Relaxed structures: CoNi2Si6

In CoNi2Si6, one Si atom in 24 (next to 2 Co and 2 Ni) was replaced by Al, Zn or Sb. All runs used one cell of 36 atoms, in which the atoms and the lattice relaxed.

Zn substituting for Si (next to 2 Co and 2 Ni) in CoNi2Si6 (Immm), 1 in 24, relaxed in PBEsol:
{"group": "Fmm2", "cell": {"a": 7.562, "b": 22.692, "c": 10.721}, "sites": [["Co", "8c", 0, 0.2483, 0.9991], ["Co", "8d", 0.2407, 0, 0.2563], ["Ni", "8c", 0, 0.0831, 0.9999], ["Ni", "8c", 0, 0.0881, 0.4974], ["Ni", "16e", 0.2497, 0.1669, 0.749], ["Si", "4a", 0, 0, 0.1278], ["Si", "4a", 0, 0, 0.3806], ["Si", "4a", 0, 0, 0.8705], ["Si", "8b", 0.25, 0.25, 0.1222], ["Si", "8b", 0.25, 0.25, 0.3761], ["Si", "8c", 0, 0.1661, 0.124], ["Si", "8c", 0, 0.1664, 0.8749], ["Si", "8c", 0, 0.1689, 0.6237], ["Si", "8c", 0, 0.1692, 0.3742], ["Si", "16e", 0.2481, 0.0813, 0.6267], ["Si", "16e", 0.2492, 0.0828, 0.3748], ["Zn", "4a", 0, 0, 0.6238]]}

Sb substituting for Si (next to 2 Co and 2 Ni) in CoNi2Si6 (Immm), 1 in 24, relaxed in PBEsol:
{"group": "Fmm2", "cell": {"a": 7.632, "b": 22.889, "c": 10.769}, "sites": [["Co", "8c", 0, 0.2491, 0.9999], ["Co", "8d", 0.2434, 0, 0.2542], ["Ni", "8c", 0, 0.0845, 0.9995], ["Ni", "8c", 0, 0.0886, 0.4958], ["Ni", "16e", 0.2497, 0.1676, 0.7505], ["Sb", "4a", 0, 0, 0.6224], ["Si", "4a", 0, 0, 0.1258], ["Si", "4a", 0, 0, 0.3685], ["Si", "4a", 0, 0, 0.8818], ["Si", "8b", 0.25, 0.25, 0.1224], ["Si", "8b", 0.25, 0.25, 0.378], ["Si", "8c", 0, 0.1678, 0.8749], ["Si", "8c", 0, 0.1686, 0.1252], ["Si", "8c", 0, 0.1693, 0.6251], ["Si", "8c", 0, 0.1699, 0.3739], ["Si", "16e", 0.2419, 0.0861, 0.1265], ["Si", "16e", 0.2498, 0.0838, 0.874]]}
